Magnetic moments of Na4Ti3Mn2O12 (P-3)

The starting structure is that of Na4Ti5O12 (P-3), with the Ti on one of its sites replaced by Mn.

VASP relaxed the atoms and the lattice in PBE+U, with PBE PAW potentials (O, Na_pv, Ti_pv, Mn_pv), a 520 eV cutoff, Gaussian smearing of 0.05 eV, U = 3.9 eV on Mn d and 5×5×3 k-points along the computed cell's own vectors. r2SCAN was run once at that geometry, with no U, from the same starting spins. The spins are collinear and spin–orbit coupling is left out, so no moment has an orbital part. An atom's moment is the part within a sphere round it, so the atoms' moments needn't add up to the cell's. In a test, such moments on V to Ni lay typically 0.2 to 0.4 μB from measured ordered moments. In a test, a search of spin orders like the one below ended with antiparallel spins for three in four known antiferromagnets, and with parallel ones for seven in eight ferromagnets.

Computing times, on virtual CPUs of a shared Intel Xeon server
Method | k-points | Work | Runs | Total CPU time
PBE+U (VASP) | 5×5×3 | 1 cell of 21 atoms, relaxed | 5 | 50 min
r2SCAN (VASP) | 5×5×3 | 1 cell of 21 atoms, fixed geometry | 1 | 28 min
A total includes any relaxation, mostly from another method's geometry, and further runs for band edges, spin states, other properties or references, whose cells and meshes can differ.

The PBE+U formation energy is against the pure elements, each relaxed by the same method but with no U on Mn. It includes the fitted corrections of Wang et al. (2021) that the Materials Project uses: −0.687 eV for each O and −1.668 eV for each Mn. In a test on known compounds, such values lay typically 0.05 eV per atom from measured enthalpies, and over 0.18 in one case of ten. It doesn't show whether the crystal is stable against other compounds.

Property | Method and value
Net spin moment of the 21-atom cell | PBE+U gives 0.00 μB, r2SCAN gives 0.00 μB
Formation energy | PBE+U gives −2.585 eV/atom
Volume | PBE+U gives 11.09 Å³ per atom

In PBE+U the state given has antiparallel spins that cancel, and a gap at the computed k-points. Its spins started with sizes of 5 μB on Mn. The crystal was first relaxed from a start with parallel spins, and one other pattern of signs was then tried at that geometry. That lay 14 meV per atom of Mn below the first state, so it was relaxed in its turn and is the one given. The first had parallel spins, with a net moment of 6.00 μB for this cell. An order that wasn't tried may lie lower. The relaxation kept the symmetry of the atoms and their starting spins. Any distortions of under 0.02 Å were then averaged out.

The crystal is trigonal (P-3). Its 21-atom cell in fractional coordinates:
a, b, c = 5.315, 5.315, 9.519 Å; α, β, γ = 90°, 90°, 120°
O 0.4354 0.0189 0.8756
O 0.5835 0.5646 0.8756
O 0.9811 0.4165 0.8756
O 0.7654 0.1027 0.6227
O 0.8973 0.6628 0.6227
O 0.0189 0.5835 0.1244
O 0.6628 0.7654 0.3773
O 0.1027 0.3372 0.3773
O 0.5646 0.9811 0.1244
O 0.3372 0.2346 0.6227
O 0.4165 0.4354 0.1244
O 0.2346 0.8973 0.3773
Na 0.6667 0.3333 0.4064
Na 0.3333 0.6667 0.5936
Na 0 0 0.8084
Na 0 0 0.1916
Ti 0.3333 0.6667 0.9708
Ti 0 0 0.5
Ti 0.6667 0.3333 0.0292
Mn 0.3333 0.6667 0.2769
Mn 0.6667 0.3333 0.7231

Spin moments in μB, in the same order of atoms:
PBE+U: 0.01 0.01 0.01 0.01 0.01 −0.01 −0.01 −0.01 −0.01 0.01 −0.01 −0.01 0.00 0.00 0.00 0.00 −0.01 0.00 0.01 2.96 −2.96
r2SCAN: 0.00 0.00 0.00 −0.04 −0.04 0.00 0.04 0.04 0.00 −0.04 0.00 0.04 0.00 0.00 0.00 0.00 −0.01 0.00 0.01 2.70 −2.70